Relaxed structures: MoNiP2

Biaxial strain was applied to MoNiP2 in the (0001) plane. Positive strain is tensile. Indices refer to the conventional cell of the ordered crystal (P-3m1). The atoms and the rest of the lattice relaxed, so that the only stress is the imposed one.

MoNiP2 (P-3m1), -1.6% biaxial strain in the (0001) plane, relaxed in PBEsol (VASP):
{"group": "P-3m1", "cell": {"a": 3.257, "c": 5.611}, "sites": [["Mo", "1a", 0, 0, 0], ["Ni", "1b", 0, 0, 0.5], ["P", "2d", "1/3", "2/3", 0.2808]]}

MoNiP2 (P-3m1), -0.8% biaxial strain in the (0001) plane, relaxed in PBEsol (VASP):
{"group": "P-3m1", "cell": {"a": 3.283, "c": 5.57}, "sites": [["Mo", "1a", 0, 0, 0], ["Ni", "1b", 0, 0, 0.5], ["P", "2d", "1/3", "2/3", 0.2814]]}

MoNiP2 (P-3m1), +0.8% biaxial strain in the (0001) plane, relaxed in PBEsol (VASP):
{"group": "P-3m1", "cell": {"a": 3.336, "c": 5.497}, "sites": [["Mo", "1a", 0, 0, 0], ["Ni", "1b", 0, 0, 0.5], ["P", "2d", "1/3", "2/3", 0.2825]]}

MoNiP2 (P-3m1), +1.6% biaxial strain in the (0001) plane, relaxed in PBEsol (VASP):
{"group": "P-3m1", "cell": {"a": 3.363, "c": 5.464}, "sites": [["Mo", "1a", 0, 0, 0], ["Ni", "1b", 0, 0, 0.5], ["P", "2d", "1/3", "2/3", 0.2828]]}

MoNiP2 (P-3m1), +1.6% biaxial strain in the (0001) plane, other dimensions held, relaxed in PBEsol (VASP):
{"group": "P-3m1", "cell": {"a": 3.363, "c": 5.533}, "sites": [["Mo", "1a", 0, 0, 0], ["Ni", "1b", 0, 0, 0.5], ["P", "2d", "1/3", "2/3", 0.2816]]}
